KZnCO3F (P-6m2)

KZnCO3F was built from KCdCO3F (P-6m2) by replacing Cd by Zn.

VASP relaxed the cell in r2SCAN, with PBE PAW potentials (C, O, F, K_sv, Zn), a 520 eV cutoff, Gaussian smearing of 0.1 eV. That geometry also served for the hybrid HSE06@PBE (GPAW). A copy was also relaxed with LDA (VASP) and the machine-learned potential PET-OMat-S.

Computing times, on virtual CPUs of a shared server
Method | k-points | One run
r2SCAN (VASP) | 8×8×8 | not given
LDA (VASP) | 8×8×8 | not given
r2SCAN+rVV10 (VASP) | 8×8×8 | not given
HSE06@PBE (GPAW) | 5×5×5 | 3.7 min on 4 CPUs
PET-OMat-S | n/a | under 1 s on 1 CPU
One run is the wall time to compute the 7-atom cell from scratch, at fixed geometry with those k-points, plus any analysis of its bands, orbitals and charges, which differs between methods.

A machine-learned potential finds that this structure, once disturbed, distorts and gains at least 145 meV per atom. The formation energy's elemental references include diamond-cubic C.

Property | Method and value
Band gap (eV) | r2SCAN gives 2.08, HSE06@PBE gives 3.16, LDA gives 1.45
Formation energy (eV/atom) | r2SCAN gives −1.871, LDA gives −1.954
Volume per atom (Å³) | r2SCAN gives 12.45, LDA gives 11.83, PET-OMat-S gives 13.10
Harmonic-mean electron mass (m_e) | r2SCAN gives 0.423, LDA gives 0.396

In r2SCAN the gap is nearly direct; the valence edge is mainly O p; the conduction edge is mainly Zn s.

A sample of this composition has been made, with a cell that fits P-6c2 (quoted by Zhuravlev et al., 2022).

At 0 K, PET-OMat-S finds it unstable, with imaginary vibration at the zone centre (down to 328i cm⁻¹).

The crystal is hexagonal (P-6m2). Its primitive cell in POSCAR format:
KZnCO3F
1.0
4.9755 0 0
-2.4878 4.3089 0
0 0 4.0658
C O F K Zn
1 3 1 1 1
Direct
0.3333 0.6667 0.5
0.1846 0.3692 0.5
0.1846 0.8154 0.5
0.6308 0.8154 0.5
0.6667 0.3333 0
0 0 0
0.6667 0.3333 0.5

C has 3 O at 1.28 Å.